Relaxed structures: InGaAs2

In InGaAs2, a fraction x of the In atoms was replaced by Al. Every composition used one cell of 16 atoms with 4 of these sites, and the atoms and the lattice relaxed.

AlIn3Ga4As8 (R3m), relaxed in PBEsol (VASP):
{"group": "R3m", "cell": {"a": 8.236, "c": 20.233}, "sites": [["Al", "3a", 0, 0, 0.0002], ["As", "3a", 0, 0, 0.1251], ["As", "3a", 0, 0, 0.6196], ["As", "9b", 0, 0.5, 0.1297], ["As", "9b", 0.0138, 0.5069, 0.6216], ["Ga", "3a", 0, 0, 0.4997], ["Ga", "9b", 0.1667, 0.3334, 0.8334], ["In", "9b", 0.0012, 0.5006, 0.0004]]}

AlInGa2As4 (Pm), relaxed in PBEsol (VASP):
{"group": "Pm", "cell": {"a": 7.068, "b": 4.08, "c": 7.081, "beta": 109.42}, "sites": [["Al", "1a", 0.499, 0, 0.4997], ["As", "1a", 0.375, 0, 0.1248], ["As", "1a", 0.8644, 0, 0.6355], ["As", "1b", 0.3902, 0.5, 0.6299], ["As", "1b", 0.8705, 0.5, 0.1109], ["Ga", "1a", 0.0002, 0, 0], ["Ga", "1b", 0.4998, 0.5, 0.9994], ["In", "1b", 0.0009, 0.5, 0.4998]]}
